Relaxed structures: Zr3AlC2

In Zr3AlC2, one Al atom in 6 was replaced by Mg, Cr or Pd. All runs used one cell of 36 atoms, in which the atoms and the lattice relaxed.

Zr3AlC2 (P63/mmc), relaxed in r2SCAN+rVV10:
{"group": "P6_3/mmc", "cell": {"a": 3.329, "c": 19.89}, "sites": [["Al", "2b", 0, 0, 0.25], ["C", "4f", "1/3", "2/3", 0.0709], ["Zr", "2a", 0, 0, 0], ["Zr", "4f", "1/3", "2/3", 0.6306]]}

Zr3AlC2 (P63/mmc), relaxed in HSE12:
{"group": "P6_3/mmc", "cell": {"a": 3.32, "c": 19.858}, "sites": [["Al", "2b", 0, 0, 0.25], ["C", "4f", "1/3", "2/3", 0.0709], ["Zr", "2a", 0, 0, 0], ["Zr", "4f", "1/3", "2/3", 0.63]]}

Mg substituting for Al in Zr3AlC2 (P63/mmc), 1 in 6, relaxed in r2SCAN:
{"group": "P-62m", "cell": {"a": 5.781, "c": 20.104}, "sites": [["Al", "1a", 0, 0, 0], ["Al", "2c", "1/3", "2/3", 0], ["Al", "2d", "1/3", "2/3", 0.5], ["C", "6i", 0, 0.3337, 0.3183], ["C", "6i", 0, 0.6668, 0.1775], ["Mg", "1b", 0, 0, 0.5], ["Zr", "2e", 0, 0, 0.2478], ["Zr", "4h", "1/3", "2/3", 0.2476], ["Zr", "6i", 0, 0.3333, 0.1185], ["Zr", "6i", 0, 0.6632, 0.3767]]}

Mg substituting for Al in Zr3AlC2 (P63/mmc), 1 in 6, relaxed in PBEsol:
{"group": "P-62m", "cell": {"a": 5.735, "c": 19.939}, "sites": [["Al", "1a", 0, 0, 0], ["Al", "2c", "1/3", "2/3", 0], ["Al", "2d", "1/3", "2/3", 0.5], ["C", "6i", 0, 0.3335, 0.3184], ["C", "6i", 0, 0.6668, 0.1778], ["Mg", "1b", 0, 0, 0.5], ["Zr", "2e", 0, 0, 0.2481], ["Zr", "4h", "1/3", "2/3", 0.2478], ["Zr", "6i", 0, 0.3333, 0.1189], ["Zr", "6i", 0, 0.6629, 0.3768]]}

Mg substituting for Al in Zr3AlC2 (P63/mmc), 1 in 6, relaxed in r2SCAN+rVV10:
{"group": "P-62m", "cell": {"a": 5.77, "c": 20.061}, "sites": [["Al", "1b", 0, 0, 0.5], ["Al", "2c", "1/3", "2/3", 0], ["Al", "2d", "1/3", "2/3", 0.5], ["C", "6i", 0, 0.3332, 0.3225], ["C", "6i", 0, 0.6663, 0.1816], ["Mg", "1a", 0, 0, 0], ["Zr", "2e", 0, 0, 0.2522], ["Zr", "4h", "1/3", "2/3", 0.2524], ["Zr", "6i", 0, 0.3368, 0.1231], ["Zr", "6i", 0, 0.6667, 0.3816]]}

Mg substituting for Al in Zr3AlC2 (P63/mmc), 1 in 6, relaxed in HSE06:
{"group": "P-62m", "cell": {"a": 5.759, "c": 20.056}, "sites": [["Al", "1b", 0, 0, 0.5], ["Al", "2c", "1/3", "2/3", 0], ["Al", "2d", "1/3", "2/3", 0.5], ["C", "6i", 0, 0.3332, 0.3224], ["C", "6i", 0, 0.6662, 0.1818], ["Mg", "1a", 0, 0, 0], ["Zr", "2e", 0, 0, 0.2523], ["Zr", "4h", "1/3", "2/3", 0.2524], ["Zr", "6i", 0, 0.3361, 0.1238], ["Zr", "6i", 0, 0.6667, 0.381]]}

Mg substituting for Al in Zr3AlC2 (P63/mmc), 1 in 6, relaxed in HSE12:
{"group": "P-62m", "cell": {"a": 5.755, "c": 20.043}, "sites": [["Al", "1a", 0, 0, 0], ["Al", "2c", "1/3", "2/3", 0], ["Al", "2d", "1/3", "2/3", 0.5], ["C", "6i", 0, 0.3338, 0.3181], ["C", "6i", 0, 0.6668, 0.1775], ["Mg", "1b", 0, 0, 0.5], ["Zr", "2e", 0, 0, 0.2477], ["Zr", "4h", "1/3", "2/3", 0.2475], ["Zr", "6i", 0, 0.3333, 0.1189], ["Zr", "6i", 0, 0.6641, 0.3762]]}

Cr substituting for Al in Zr3AlC2 (P63/mmc), 1 in 6, spin-polarized, relaxed in r2SCAN:
{"group": "P-62m", "cell": {"a": 5.775, "c": 19.985}, "sites": [["Al", "1b", 0, 0, 0.5], ["Al", "2c", "1/3", "2/3", 0], ["Al", "2d", "1/3", "2/3", 0.5], ["C", "6i", 0, 0.3333, 0.3216], ["C", "6i", 0, 0.6666, 0.1801], ["Cr", "1a", 0, 0, 0], ["Zr", "2e", 0, 0, 0.2508], ["Zr", "4h", "1/3", "2/3", 0.251], ["Zr", "6i", 0, 0.3365, 0.1208], ["Zr", "6i", 0, 0.6668, 0.381]]}

Cr substituting for Al in Zr3AlC2 (P63/mmc), 1 in 6, spin-polarized, relaxed in PBEsol:
{"group": "P-62m", "cell": {"a": 5.719, "c": 19.79}, "sites": [["Al", "1b", 0, 0, 0.5], ["Al", "2c", "1/3", "2/3", 0], ["Al", "2d", "1/3", "2/3", 0.5], ["C", "6i", 0, 0.3332, 0.3207], ["C", "6i", 0, 0.6661, 0.1792], ["Cr", "1a", 0, 0, 0], ["Zr", "2e", 0, 0, 0.2498], ["Zr", "4h", "1/3", "2/3", 0.2498], ["Zr", "6i", 0, 0.3346, 0.1192], ["Zr", "6i", 0, 0.6667, 0.3802]]}

Cr substituting for Al in Zr3AlC2 (P63/mmc), 1 in 6, spin-polarized, relaxed in r2SCAN+rVV10:
{"group": "P-62m", "cell": {"a": 5.763, "c": 19.937}, "sites": [["Al", "1b", 0, 0, 0.5], ["Al", "2c", "1/3", "2/3", 0], ["Al", "2d", "1/3", "2/3", 0.5], ["C", "6i", 0, 0.3333, 0.3215], ["C", "6i", 0, 0.6665, 0.18], ["Cr", "1a", 0, 0, 0], ["Zr", "2e", 0, 0, 0.2507], ["Zr", "4h", "1/3", "2/3", 0.2509], ["Zr", "6i", 0, 0.3364, 0.1205], ["Zr", "6i", 0, 0.6668, 0.3811]]}

Cr substituting for Al in Zr3AlC2 (P63/mmc), 1 in 6, spin-polarized, relaxed in HSE06:
{"group": "P-62m", "cell": {"a": 5.756, "c": 19.944}, "sites": [["Al", "1a", 0, 0, 0], ["Al", "2c", "1/3", "2/3", 0], ["Al", "2d", "1/3", "2/3", 0.5], ["C", "6i", 0, 0.3333, 0.3195], ["C", "6i", 0, 0.6666, 0.1782], ["Cr", "1b", 0, 0, 0.5], ["Zr", "2e", 0, 0, 0.2489], ["Zr", "4h", "1/3", "2/3", 0.2486], ["Zr", "6i", 0, 0.3332, 0.1192], ["Zr", "6i", 0, 0.6627, 0.3781]]}

Cr substituting for Al in Zr3AlC2 (P63/mmc), 1 in 6, spin-polarized, relaxed in HSE12:
{"group": "P-62m", "cell": {"a": 5.753, "c": 19.927}, "sites": [["Al", "1a", 0, 0, 0], ["Al", "2c", "1/3", "2/3", 0], ["Al", "2d", "1/3", "2/3", 0.5], ["C", "6i", 0, 0.3332, 0.3195], ["C", "6i", 0, 0.6666, 0.1781], ["Cr", "1b", 0, 0, 0.5], ["Zr", "2e", 0, 0, 0.2489], ["Zr", "4h", "1/3", "2/3", 0.2484], ["Zr", "6i", 0, 0.3332, 0.1191], ["Zr", "6i", 0, 0.6624, 0.3779]]}

Pd substituting for Al in Zr3AlC2 (P63/mmc), 1 in 6, relaxed in r2SCAN:
{"group": "Amm2", "cell": {"a": 19.874, "b": 10.002, "c": 5.768}, "sites": [["Al", "2a", 0, 0, 0.9956], ["Al", "4d", 0, 0.1658, 0.4989], ["Al", "4e", 0.5, 0.2168, 0.4534], ["C", "4c", 0.1795, 0, 0.6641], ["C", "4c", 0.3213, 0, 0.3363], ["C", "8f", 0.1792, 0.1667, 0.1646], ["C", "8f", 0.3217, 0.1647, 0.8282], ["Pd", "2b", 0.5, 0, 0.1931], ["Zr", "4c", 0.1197, 0, 0.3308], ["Zr", "4c", 0.2508, 0, 0.9961], ["Zr", "4c", 0.3859, 0, 0.6596], ["Zr", "8f", 0.1196, 0.1666, 0.8311], ["Zr", "8f", 0.2505, 0.1662, 0.4986], ["Zr", "8f", 0.3791, 0.1669, 0.1655]]}

Pd substituting for Al in Zr3AlC2 (P63/mmc), 1 in 6, relaxed in PBEsol:
{"group": "Amm2", "cell": {"a": 19.731, "b": 9.912, "c": 5.719}, "sites": [["Al", "2b", 0.5, 0, 0.0028], ["Al", "4d", 0, 0.2191, 0.5487], ["Al", "4e", 0.5, 0.166, 0.5003], ["C", "4c", 0.1787, 0, 0.6626], ["C", "4c", 0.3202, 0, 0.335], ["C", "8f", 0.1783, 0.1646, 0.171], ["C", "8f", 0.3205, 0.1667, 0.8346], ["Pd", "2a", 0, 0, 0.8149], ["Zr", "4c", 0.1135, 0, 0.3381], ["Zr", "4c", 0.2491, 0, 0.003], ["Zr", "4c", 0.3799, 0, 0.6683], ["Zr", "8f", 0.121, 0.1664, 0.834], ["Zr", "8f", 0.2493, 0.1663, 0.5006], ["Zr", "8f", 0.38, 0.1667, 0.1681]]}

Pd substituting for Al in Zr3AlC2 (P63/mmc), 1 in 6, relaxed in r2SCAN+rVV10:
{"group": "Amm2", "cell": {"a": 19.828, "b": 9.979, "c": 5.756}, "sites": [["Al", "2b", 0.5, 0, 0.0036], ["Al", "4d", 0, 0.2176, 0.5471], ["Al", "4e", 0.5, 0.1658, 0.5003], ["C", "4c", 0.1785, 0, 0.6628], ["C", "4c", 0.3203, 0, 0.3352], ["C", "8f", 0.1781, 0.1646, 0.1712], ["C", "8f", 0.3207, 0.1667, 0.8347], ["Pd", "2a", 0, 0, 0.8114], ["Zr", "4c", 0.1133, 0, 0.3391], ["Zr", "4c", 0.249, 0, 0.0032], ["Zr", "4c", 0.3804, 0, 0.6685], ["Zr", "8f", 0.1206, 0.1667, 0.8339], ["Zr", "8f", 0.2493, 0.1662, 0.5007], ["Zr", "8f", 0.3804, 0.1667, 0.1682]]}

Pd substituting for Al in Zr3AlC2 (P63/mmc), 1 in 6, relaxed in HSE06:
{"group": "Amm2", "cell": {"a": 19.817, "b": 9.969, "c": 5.748}, "sites": [["Al", "2b", 0.5, 0, 0.0041], ["Al", "4d", 0, 0.2132, 0.5417], ["Al", "4e", 0.5, 0.166, 0.5007], ["C", "4c", 0.1788, 0, 0.6637], ["C", "4c", 0.3205, 0, 0.3356], ["C", "8f", 0.1784, 0.1648, 0.1713], ["C", "8f", 0.3208, 0.1667, 0.8351], ["Pd", "2a", 0, 0, 0.809], ["Zr", "4c", 0.115, 0, 0.3403], ["Zr", "4c", 0.2491, 0, 0.0035], ["Zr", "4c", 0.3798, 0, 0.669], ["Zr", "8f", 0.1213, 0.1672, 0.8338], ["Zr", "8f", 0.2495, 0.1662, 0.5012], ["Zr", "8f", 0.3799, 0.1667, 0.1686]]}

Pd substituting for Al in Zr3AlC2 (P63/mmc), 1 in 6, relaxed in HSE12:
{"group": "Amm2", "cell": {"a": 19.797, "b": 9.964, "c": 5.745}, "sites": [["Al", "2b", 0.5, 0, 0.0043], ["Al", "4d", 0, 0.2125, 0.5408], ["Al", "4e", 0.5, 0.1659, 0.5007], ["C", "4c", 0.1788, 0, 0.6638], ["C", "4c", 0.3205, 0, 0.3357], ["C", "8f", 0.1784, 0.1649, 0.1713], ["C", "8f", 0.3208, 0.1667, 0.8351], ["Pd", "2a", 0, 0, 0.8092], ["Zr", "4c", 0.1151, 0, 0.3406], ["Zr", "4c", 0.2491, 0, 0.0036], ["Zr", "4c", 0.3799, 0, 0.669], ["Zr", "8f", 0.1213, 0.1673, 0.8338], ["Zr", "8f", 0.2495, 0.1662, 0.5012], ["Zr", "8f", 0.38, 0.1667, 0.1686]]}
